Sn2HfS4Se2 (C2/m)

Sn2HfS4Se2 was built from Sn2PtS4Se2 (C2/m; itself made from SnS2 by substitution) by replacing Pt by Hf.

Structure relaxed by r2SCAN+D3(BJ) in our DFT code. Also run on that structure: the hybrid HSE06+D3(BJ) (VASP) and the hybrid r2SCANh (VASP). Relaxed separately: rVV10 (our DFT code).

Computing times, on virtual CPUs of a shared AMD EPYC server
Method | k-points | One run
r2SCAN+D3(BJ) (our DFT code) | 9×9×4 | 2.4 min on 1 CPU
r2SCAN+D3(BJ) (VASP) | 9×9×4 | not given
rVV10 (our DFT code) | 9×9×4 | 1.8 min on 1 CPU
r2SCAN+rVV10 (VASP) | 9×9×4 | not given
r2SCANh (VASP) | 5×5×2 | not given
HSE06+D3(BJ) (VASP) | 4×4×2 | not given
One run is the wall time to compute the 9-atom cell from scratch, at fixed geometry with those k-points, plus any analysis of its bands, orbitals and charges, which differs between methods. Semilocal runs correct the energies, forces and stresses of HSE06+D3(BJ) (VASP) for a coarse k-mesh, and a single run's time leaves them out.

The formation energy's elemental references include the S8 molecule. r2SCANh is a global hybrid on r2SCAN. The HSE06+D3(BJ) k-mesh is coarse, which can put its gap about 0.05 eV off.

Band gap (eV): r2SCAN+D3(BJ) gives 0.63, HSE06+D3(BJ) gives 1.11, rVV10 gives 0.00, r2SCANh gives 1.18
Formation energy (eV/atom): r2SCAN+D3(BJ) gives −0.891, rVV10 gives −0.736
Volume per atom (Å³): r2SCAN+D3(BJ) gives 24.22, rVV10 gives 24.83
Harmonic-mean electron mass (m_e): r2SCAN+D3(BJ) gives 0.909, HSE06+D3(BJ) gives 0.829

In r2SCAN+D3(BJ) the gap is indirect; the valence edge is mainly Se p; the conduction edge is mainly Sn s, S p and Hf d.

data_Sn2HfS4Se2
_symmetry_space_group_name_H-M 'C2/m'
_symmetry_Int_Tables_number 12
_cell_length_a 13.902
_cell_length_b 3.696
_cell_length_c 8.824
_cell_angle_alpha 90
_cell_angle_beta 105.96
_cell_angle_gamma 90
loop_
_atom_site_label
_atom_site_fract_x
_atom_site_fract_y
_atom_site_fract_z
S1 0.3019 0 0.3661
S2 0.0354 0 0.3023
Se1 0.6406 0 0.0177
Sn1 0.3318 0 0.667
Hf1 0 0 0

Hf has 2 S at 2.58 and 4 Se at 2.66 Å; Sn has 5 S at 2.57 to 2.58 and 1 Se at 2.70 Å.